Computed properties of Ta2Pt4Ni3 (C2/m)

The starting structure is a calculated one from the Alexandria database (agm005629851).

r2SCAN: meta-GGA DFT (our DFT code), gave the structure
HSE06: hybrid DFT (our DFT code), at the r2SCAN geometry
PBEsol: plane-wave DFT (our DFT code), relaxed for itself
PET-OMat-S: machine-learned potential, relaxed for itself

Computing times, on virtual CPUs of a shared AMD EPYC server
Method | k-points | One run
r2SCAN (our DFT code) | 9×9×4 | 1.7 min on 1 CPU
r2SCAN (VASP) | 9×9×4 | not given
PBEsol (our DFT code) | 9×9×4 | 66 s on 1 CPU
r2SCAN (our DFT code, second run) | 9×9×4 | 60 s on 1 CPU
HSE06 (our DFT code) | 9×9×4 | 56 s on 8 CPUs
HISS (our DFT code) | 9×9×4 | 54 s on 8 CPUs
PET-OMat-S | n/a | under 1 s on 1 CPU
One run is the wall time to compute the 9-atom cell from scratch, at fixed geometry with those k-points, plus any analysis of its bands, orbitals and charges, which differs between methods.

The properties listed below are for a state with no moment on Ni. HSE06 tends to make a metal's bands too wide and its moments too large, so a GGA is often nearer to measurement. The density of states is a broadened average over interpolated bands, and can be 20% or more from the value at the Fermi level itself.

Property | r2SCAN | HSE06 | PBEsol | PET-OMat-S
Formation energy (eV/atom) | −0.569 | n/a | −0.572 | −0.563
Volume per atom (Å³) | 14.06 | n/a | 13.88 | 14.37
Bulk modulus (GPa) | n/a | n/a | 271 | 241
Density of states at E_F (states/eV per atom) | 0.71 | 0.43 | 0.76 | n/a
Shear modulus (GPa) | n/a | n/a | 105 | 88
Debye temperature from elasticity (K) | n/a | n/a | 339 | 314
Highest phonon at Γ (cm⁻¹) | n/a | n/a | 217 | 207

It has no band gap in r2SCAN, and the states at the Fermi level are mainly Ni d and Pt d. It has none in HSE06 or HISS either. The force field EAM disagrees on the shear modulus, giving 52 GPa.

At 0 K, PBEsol finds no imaginary vibration at the zone centre.

The crystal is monoclinic (C2/m). Its primitive cell in extended XYZ format, in Å:
9
Lattice="4.3462 -1.9208 0.0096 4.3462 1.9208 0.0096 -2.7118 0 7.5751" pbc="T T T"
Ni 0 0 0
Ni 1.693 0 3.408
Ni 4.288 0 4.186
Ta 0.753 0 5.814
Ta 5.227 0 1.781
Pt -0.807 0 2.554
Pt 6.788 0 5.04
Pt 2.627 0 0.85
Pt 3.354 0 6.744